Relaxed structures: SrCuO2

Films of SrCuO2 with (001) faces were cut to different thicknesses. Each has the bulk's composition, and bare surfaces. The in-plane lattice was held at the bulk's, and all atoms relaxed.

SrCuO2 (Cmcm), relaxed in PBE (VASP):
{"group": "Cmcm", "cell": {"a": 3.656, "b": 16.269, "c": 3.983}, "sites": [["Cu", "4c", 0, 0.0621, 0.25], ["O", "4c", 0, 0.0552, 0.75], ["O", "4c", 0, 0.1796, 0.25], ["Sr", "4c", 0, 0.3327, 0.25]]}

The (001) surface of SrCuO2 (Cmcm), 4.0 Å film, relaxed in PBE (VASP):
8
Lattice="8.3371 0.0001 0 -0.8016 3.5669 0 0 0 14.9913" pbc="T T F"
O 6.722 3.384 6.306
Sr 5.274 1.185 6.594
Cu 0.939 0.211 6.688
O 2.781 0.625 6.792
O 4.754 2.942 8.199
Cu 6.597 3.356 8.303
Sr 2.261 2.382 8.397
O 0.814 0.183 8.685

The (001) surface of SrCuO2 (Cmcm), 6.0 Å film, relaxed in PBE (VASP):
12
Lattice="8.3371 0.0001 0 -0.8016 3.5669 0 0 0 16.9826" pbc="T T F"
Cu 1.015 0.228 6.495
O 6.649 3.368 6.534
O 2.842 0.639 6.635
Sr 5.27 1.184 6.611
O 0.863 0.194 8.491
Sr 2.204 2.369 8.491
O 4.715 2.933 8.491
Cu 6.585 3.353 8.491
O 2.842 0.639 10.347
Sr 5.27 1.184 10.372
O 6.649 3.368 10.449
Cu 1.015 0.228 10.488
